Relaxed structures: AgAl

Biaxial strain was applied to AgAl in the (0001) plane. Positive strain is tensile. Indices refer to the conventional cell of the ordered crystal (R-3m). On the cubic axes of the simpler crystal in which Al and Ag aren't told apart, (0001) is of the type {111}. The atoms and the rest of the lattice relaxed, so that the only stress is the imposed one.

AgAl (R-3m), -1.2% biaxial strain in the (0001) plane, relaxed in PBEsol (GPAW):
{"group": "R-3m", "cell": {"a": 2.885, "c": 13.287}, "sites": [["Ag", "3a", 0, 0, 0], ["Al", "3b", 0, 0, 0.5]]}

AgAl (R-3m), +1.2% biaxial strain in the (0001) plane, relaxed in PBEsol (GPAW):
{"group": "R-3m", "cell": {"a": 2.955, "c": 13.074}, "sites": [["Ag", "3a", 0, 0, 0], ["Al", "3b", 0, 0, 0.5]]}

AgAl (R-3m), +2.4% biaxial strain in the (0001) plane, relaxed in PBEsol (GPAW):
{"group": "R-3m", "cell": {"a": 2.99, "c": 12.98}, "sites": [["Ag", "3a", 0, 0, 0], ["Al", "3b", 0, 0, 0.5]]}

AgAl (R-3m), +2.4% biaxial strain in the (0001) plane, other dimensions held, relaxed in PBEsol (GPAW):
{"group": "R-3m", "cell": {"a": 2.99, "c": 13.177}, "sites": [["Ag", "3a", 0, 0, 0], ["Al", "3b", 0, 0, 0.5]]}
